Computed properties of NaKCd2As2 (P4mm)

This crystal was built from RbKCd2As2 (P4mm) by replacing Rb by Na.

The geometry is from r2SCAN (VASP, 450 eV cutoff) under symmetry constraints. Single-point runs followed with the hybrid HSE06 (VASP). Values from PBEsol (VASP) and the machine-learned potential PET-OMAD-S follow a separate relaxation.

Computing times, on virtual CPUs of a shared Intel Xeon server
Method | k-points | One run
r2SCAN (VASP) | 6×6×3 | not given
PBEsol (VASP) | 6×6×3 | not given
rSCAN (GPAW) | 6×6×3 | 95 s on 2 CPUs
mTASK (VASP) | 6×6×3 | not given
HSEsol (VASP) | 3×3×2 | not given
HSE06 (VASP) | 3×3×2 | not given
PET-OMAD-S | n/a | under 1 s on 1 CPU
One run is the wall time to compute the 6-atom cell from scratch, at fixed geometry with those k-points, plus any analysis of its bands, orbitals and charges, which differs between methods.

Band gap (eV): r2SCAN gives 0.40, HSE06 gives 0.59, PBEsol gives 0.00
Formation energy (eV/atom): r2SCAN gives −0.504, PBEsol gives −0.365, PET-OMAD-S gives −0.372
Volume per atom (Å³): r2SCAN gives 25.85, PBEsol gives 25.27, PET-OMAD-S gives 25.30
Bulk modulus (GPa): PBEsol gives 30, PET-OMAD-S gives 28
Harmonic-mean electron mass (m_e): r2SCAN gives 0.067
Shear modulus (GPa): PBEsol gives 15, PET-OMAD-S gives 15
Debye temperature from elasticity (K): PBEsol gives 202, PET-OMAD-S gives 197

In r2SCAN the valence edge is mainly As p; the conduction edge is mainly As s and Cd s. mTASK in the program VASP disagrees on the band gap, giving 1.73 eV.

At 0 K, PBEsol finds no imaginary vibration at the zone centre.

data_NaKCd2As2
_symmetry_space_group_name_H-M 'P4mm'
_symmetry_Int_Tables_number 99
_cell_length_a 4.488
_cell_length_b 4.488
_cell_length_c 7.701
_cell_angle_alpha 90
_cell_angle_beta 90
_cell_angle_gamma 90
loop_
_atom_site_label
_atom_site_fract_x
_atom_site_fract_y
_atom_site_fract_z
K1 0.5 0.5 0.2941
As1 0 0 0.4368
As2 0.5 0.5 0.8722
Na1 0 0 0.9877
Cd1 0 0.5 0.6528